Relaxed structures: CdZn4Se4Te

Films of CdZn4Se4Te were cut with (010) or (100) faces. Each has the bulk's composition, and bare surfaces. Indices refer to the conventional cell of the ordered crystal (Imm2). The in-plane lattice was held at the bulk's, and all atoms relaxed.

The (010) surface of CdZn4Se4Te (Imm2), 8.2 Å film, relaxed in HSE06:
40
Lattice="4.1406 0 0 0 29.4497 0 0 0 19.1667" pbc="T T F"
Te 0 22.333 6.121
Se 0 3.945 6.156
Se 0 10.544 6.318
Se 0 16.069 6.409
Se 0 27.954 6.409
Zn 2.07 2.933 6.907
Zn 2.07 9.426 6.884
Zn 2.07 14.988 7.045
Cd 2.07 20.803 7.04
Zn 2.07 26.883 7.068
Cd 0 5.555 8.218
Zn 0 11.769 8.431
Zn 0 23.664 8.372
Zn 0 29.29 8.448
Te 2.07 7.417 8.531
Zn 0 17.397 8.455
Se 2.07 1.238 8.626
Se 2.07 13.162 8.625
Se 2.07 18.788 8.66
Se 2.07 25.063 8.657
Se 0 4.063 10.506
Se 0 10.339 10.51
Se 0 15.963 10.541
Se 0 27.887 10.542
Te 0 22.142 10.636
Zn 2.07 2.672 10.711
Zn 2.07 14.565 10.719
Zn 2.07 26.494 10.736
Zn 2.07 8.94 10.795
Cd 2.07 20.28 10.949
Zn 0 0.264 12.122
Cd 0 6.078 12.127
Zn 0 12.158 12.098
Zn 0 17.658 12.26
Zn 0 24.151 12.283
Se 2.07 1.345 12.758
Se 2.07 13.229 12.758
Se 2.07 25.269 12.849
Te 2.07 7.608 13.045
Se 2.07 18.67 13.011

The (010) surface of CdZn4Se4Te (Imm2), 8.2 Å film, relaxed in PBEsol:
40
Lattice="4.0919 0 0 0 29.1029 0 0 0 19.1667" pbc="T T F"
Te 0 22.084 6.13
Se 0 3.905 6.18
Se 0 10.424 6.348
Se 0 15.871 6.416
Se 0 27.646 6.424
Zn 2.046 2.922 6.972
Zn 2.046 9.325 6.958
Zn 2.046 14.814 7.097
Cd 2.046 20.578 7.098
Zn 2.046 26.594 7.119
Cd 0 5.471 8.252
Zn 0 23.381 8.368
Zn 0 11.614 8.454
Zn 0 17.169 8.453
Zn 0 28.938 8.464
Te 2.046 7.326 8.575
Se 2.046 12.992 8.646
Se 2.046 1.218 8.65
Se 2.046 18.543 8.661
Se 2.046 24.763 8.659
Se 0 3.992 10.506
Se 0 10.211 10.508
Se 0 15.769 10.516
Se 0 27.544 10.521
Te 0 21.878 10.592
Zn 2.046 2.618 10.714
Zn 2.046 14.387 10.703
Zn 2.046 26.165 10.713
Zn 2.046 8.83 10.799
Cd 2.046 20.023 10.915
Zn 0 12.043 12.048
Zn 0 0.263 12.069
Cd 0 6.027 12.069
Zn 0 17.473 12.195
Zn 0 23.876 12.209
Se 2.046 13.095 12.743
Se 2.046 1.32 12.75
Se 2.046 24.975 12.818
Te 2.046 7.533 13.036
Se 2.046 18.457 12.987

The (010) surface of CdZn4Se4Te (Imm2), 8.2 Å film, relaxed in r2SCAN:
40
Lattice="4.1181 0 0 0 29.3153 0 0 0 19.1667" pbc="T T F"
Te 0 22.258 6.122
Se 0 3.906 6.163
Se 0 10.5 6.341
Se 0 15.983 6.415
Se 0 27.836 6.42
Zn 2.059 2.918 6.935
Zn 2.059 9.398 6.928
Zn 2.059 14.921 7.069
Cd 2.059 20.727 7.07
Zn 2.059 26.78 7.091
Cd 0 5.509 8.231
Zn 0 11.713 8.446
Zn 0 23.564 8.37
Te 2.059 7.386 8.549
Zn 0 17.298 8.454
Zn 0 29.151 8.457
Se 2.059 1.225 8.636
Se 2.059 13.098 8.632
Se 2.059 18.681 8.652
Se 2.059 24.956 8.655
Se 0 4.023 10.515
Se 0 10.299 10.512
Se 0 15.883 10.53
Se 0 27.756 10.535
Te 0 22.043 10.618
Zn 2.059 2.641 10.713
Zn 2.059 14.494 10.709
Zn 2.059 26.371 10.721
Zn 2.059 8.906 10.796
Cd 2.059 20.167 10.936
Zn 0 0.263 12.097
Cd 0 6.07 12.097
Zn 0 12.122 12.075
Zn 0 17.576 12.231
Zn 0 24.056 12.239
Se 2.059 13.179 12.747
Se 2.059 1.325 12.752
Se 2.059 25.158 12.825
Te 2.059 7.6 13.045
Se 2.059 18.564 13.004

The (100) surface of CdZn4Se4Te (Imm2), 8.2 Å film, relaxed in HSE06:
40
Lattice="29.4497 0 0 0 4.1594 0 0 0 19.1378" pbc="T T F"
Se 25.419 0 5.998
Se 18.537 0 6.112
Se 1.682 0 6.379
Te 7.702 0 6.373
Cd 19.963 2.08 6.613
Se 13.089 0 6.651
Zn 26.459 2.08 6.69
Zn 2.689 2.08 7.123
Zn 14.208 2.08 7.205
Zn 8.867 2.08 7.341
Zn 23.928 0 7.926
Te 22.305 2.08 8.08
Zn 0.168 0 8.289
Zn 17.508 0 8.315
Se 28.214 2.08 8.352
Cd 6.032 0 8.612
Se 16.138 2.08 8.653
Zn 11.939 0 8.799
Se 4.375 2.08 8.853
Se 10.55 2.08 9.062
Se 25.275 0 10.075
Se 19.099 0 10.285
Zn 26.663 2.08 10.338
Se 1.413 0 10.485
Cd 20.757 2.08 10.526
Se 13.489 0 10.786
Zn 2.783 2.08 10.823
Zn 14.893 2.08 10.849
Te 7.58 0 11.058
Zn 9.203 2.08 11.212
Zn 23.592 0 11.797
Zn 28.933 0 11.933
Zn 17.414 0 12.015
Zn 11.734 0 12.447
Cd 5.239 0 12.525
Se 27.814 2.08 12.487
Se 16.407 2.08 12.759
Te 22.426 2.08 12.765
Se 3.812 2.08 13.026
Se 10.694 2.08 13.14

The (100) surface of CdZn4Se4Te (Imm2), 8.2 Å film, relaxed in PBEsol:
40
Lattice="29.1029 0 0 0 4.1111 0 0 0 19.1378" pbc="T T F"
Se 25.119 0 5.996
Se 18.281 0 6.133
Se 1.674 0 6.391
Te 7.625 0 6.409
Se 12.908 0 6.689
Cd 19.701 2.056 6.685
Zn 26.134 2.056 6.728
Zn 2.654 2.056 7.176
Zn 14.012 2.056 7.279
Zn 8.756 2.056 7.411
Zn 23.662 0 7.919
Te 22.059 2.056 8.077
Zn 0.182 0 8.29
Zn 17.3 0 8.332
Se 27.897 2.056 8.348
Cd 5.988 0 8.643
Se 15.949 2.056 8.678
Zn 11.808 0 8.838
Se 4.334 2.056 8.879
Se 10.436 2.056 9.103
Se 24.987 0 10.035
Se 18.886 0 10.259
Zn 26.359 2.056 10.3
Se 1.398 0 10.46
Cd 20.54 2.056 10.494
Se 13.345 0 10.79
Zn 2.749 2.056 10.806
Zn 14.734 2.056 10.848
Te 7.507 0 11.061
Zn 9.11 2.056 11.219
Zn 23.307 0 11.727
Zn 28.563 0 11.859
Zn 17.205 0 11.962
Zn 11.583 0 12.409
Se 27.459 2.056 12.449
Cd 5.149 0 12.453
Se 16.225 2.056 12.747
Te 22.176 2.056 12.729
Se 3.73 2.056 13.004
Se 10.568 2.056 13.142

The (100) surface of CdZn4Se4Te (Imm2), 8.2 Å film, relaxed in r2SCAN:
40
Lattice="29.3153 0 0 0 4.138 0 0 0 19.1378" pbc="T T F"
Se 25.316 0 6.001
Se 18.41 0 6.123
Se 1.685 0 6.394
Te 7.692 0 6.387
Se 13.017 0 6.673
Cd 19.842 2.069 6.654
Zn 26.336 2.069 6.708
Zn 2.671 2.069 7.157
Zn 14.122 2.069 7.241
Zn 8.833 2.069 7.374
Zn 23.836 0 7.922
Te 22.22 2.069 8.06
Zn 0.173 0 8.291
Zn 17.413 0 8.323
Se 28.093 2.069 8.346
Cd 6.026 0 8.63
Se 16.054 2.069 8.663
Zn 11.892 0 8.821
Se 4.353 2.069 8.871
Se 10.511 2.069 9.081
Se 25.169 0 10.057
Se 19.011 0 10.267
Zn 26.55 2.069 10.317
Se 1.396 0 10.475
Cd 20.684 2.069 10.508
Se 13.435 0 10.792
Zn 2.756 2.069 10.815
Zn 14.831 2.069 10.847
Te 7.562 0 11.078
Zn 9.178 2.069 11.216
Zn 23.491 0 11.764
Zn 28.78 0 11.897
Zn 17.329 0 11.981
Zn 11.678 0 12.43
Cd 5.184 0 12.484
Se 27.674 2.069 12.465
Se 16.342 2.069 12.744
Te 22.35 2.069 12.751
Se 3.752 2.069 13.015
Se 10.658 2.069 13.137
